Computed properties of Cs2HfCl2I4 (C2/m)

This crystal was derived from Rb2HfCl2I4 (C2/m) by replacing Rb by Cs.

Structure relaxed by r2SCAN in our DFT code. Relaxed separately: the hybrid HSE06 (our DFT code), PBEsol (our DFT code) and MS0 (VASP).

Computing times, on virtual CPUs of a shared AMD EPYC server
Method | k-points | One run
r2SCAN (our DFT code) | 4×4×4 | 94 s on 1 CPU
PBEsol (our DFT code) | 4×4×4 | 54 s on 1 CPU
MS0 (VASP) | 4×4×4 | not given
r2SCAN+D3(BJ) (our DFT code) | 4×4×4 | 2.1 min on 1 CPU
HSE06 (our DFT code) | 3×3×3 | 74 s on 2 CPUs
One run is the wall time to compute the 9-atom cell from scratch, at fixed geometry with those k-points, plus any analysis of its bands, orbitals and charges, which differs between methods. Semilocal runs correct the energies, forces and stresses of HSE06 (our DFT code) for a coarse k-mesh, and a single run's time leaves them out.

Spin-orbit coupling is left out of the properties listed below, though the crystal holds I. The formation energy's elemental references include the I2 molecule. MS0 is the first meta-GGA “made simple”. MS0 typically makes a semiconductor's gap 0.6 eV too narrow. The HSE06 k-mesh is coarse, which can put its gap about 0.05 eV off.

The crystal is monoclinic (C2/m). Its primitive cell in POSCAR format:
Cs2HfCl2I4
1.0
6.72 -4.1259 0.0739
6.72 4.1259 0.0739
-1.0205 0 6.6706
Cl Cs I Hf
2 2 4 1
Direct
0.1411 0.1411 0.2668
0.8589 0.8589 0.7332
0.339 0.339 0.7007
0.661 0.661 0.2993
0.8508 0.3442 0.7966
0.1492 0.6558 0.2034
0.6558 0.1492 0.2034
0.3442 0.8508 0.7966
0 0 0

Hf has 2 Cl at 2.42 and 4 I at 2.87 Å.

Band gap (eV): r2SCAN gives 2.76, HSE06 gives 3.43, PBEsol gives 2.33, MS0 gives 2.76
Formation energy (eV/atom): r2SCAN gives −1.837, HSE06 gives −1.703, PBEsol gives −1.650, MS0 gives −1.677
Volume per atom (Å³): r2SCAN gives 41.17, HSE06 gives 42.87, PBEsol gives 38.76, MS0 gives 42.15
Harmonic-mean hole mass (m_e): HSE06 gives 1.50
Mean electronic permittivity: r2SCAN gives 3.47, PBEsol gives 3.98

In r2SCAN the gap is nearly direct; the valence edge is mainly I p; the conduction edge is mainly Hf d. Local-orbital LDA in the program SIESTA disagrees on the harmonic-mean hole mass, giving 1.01 m_e.

At 0 K, r2SCAN finds no imaginary vibration at the zone centre, though PBEsol finds a vibration that is very soft or unstable.